Crystal record: POBr (P4/nmm)

This crystal was built from SbOBr (P4/nmm) by replacing Sb by P.

r2SCAN+D3(BJ): meta-GGA DFT (VASP), gave the structure
HSE06+D3(BJ): hybrid DFT (VASP), relaxed for itself
rev-vdW-DF2: plane-wave DFT (VASP), relaxed for itself
RPA@r2SCAN: random-phase approximation (VASP), at the r2SCAN+D3(BJ) geometry

Computing times, on virtual CPUs of a shared Intel Xeon server
Method | k-points | One run
r2SCAN+D3(BJ) (VASP) | 8×8×4 | not given
r2SCAN+D3(BJ) (GPAW) | 8×8×4 | 2 min on 4 CPUs
rev-vdW-DF2 (VASP) | 8×8×4 | not given
r2SCAN (VASP) | 8×8×4 | not given
OFR2 (VASP) | 8×8×4 | not given
DD-RSH-CAM (VASP) | 5×5×2 | not given
HSE06+D3(BJ) (VASP) | 5×5×2 | not given
RPA@r2SCAN (VASP) | n/a | not given
One run is the wall time to compute the 6-atom cell from scratch, at fixed geometry with those k-points, plus any analysis of its bands, orbitals and charges, which differs between methods. One run of DD-RSH-CAM (VASP) leaves out the run for its permittivity. Semilocal runs correct the energies, forces and stresses of HSE06+D3(BJ) (VASP) for a coarse k-mesh, and a single run's time leaves them out. The RPA's time for a cell covers about twenty starts of its program, on the primitive cell and several k-meshes, which count as one run.

A machine-learned potential finds that this structure, once disturbed, distorts and gains at least 513 meV per atom. The formation energy's elemental references include the Br2 molecule and orthorhombic P. The RPA's numerical error is about 5 meV per atom in a crystal with a clear gap and 15 in one without, or at times three times that, so it doesn't resolve smaller differences. HSE06+D3(BJ) (VASP): In tests on layered crystals, this functional made a layer's own lattice about 1% too small, and put the layers about 3% too close. The HSE06+D3(BJ) k-mesh is coarse, which can put its gap about 0.05 eV off.

The crystal is tetragonal, P4/nmm (No. 129, origin choice 1), with a = 3.436 Å, c = 8.181 Å. Its sites are O 2a (0, 0, 0); Br 2c (0, 1/2, 0.318); P 2c (1/2, 0, 0.127).

Property | r2SCAN+D3(BJ) | HSE06+D3(BJ) | rev-vdW-DF2 | RPA@r2SCAN
Band gap (eV) | 1.00 | 1.41 | 0.77 | n/a
Formation energy (eV/atom) | −0.516 | −0.479 | −0.662 | −0.425
Volume per atom (Å³) | 16.09 | 15.36 | 16.24 | n/a
Harmonic-mean electron mass (m_e) | 0.202 | 0.200 | 0.176 | n/a
Harmonic-mean hole mass (m_e) | 0.55 | 0.48 | 0.54 | n/a
Highest TO phonon at Γ (cm⁻¹) | n/a | 584 | 510 | n/a

In r2SCAN+D3(BJ) the gap is indirect; the valence edge is mainly Br p; the conduction edge is mainly P p.

At 0 K, rev-vdW-DF2 finds it unstable, with imaginary vibration at the zone centre (down to 344i cm⁻¹).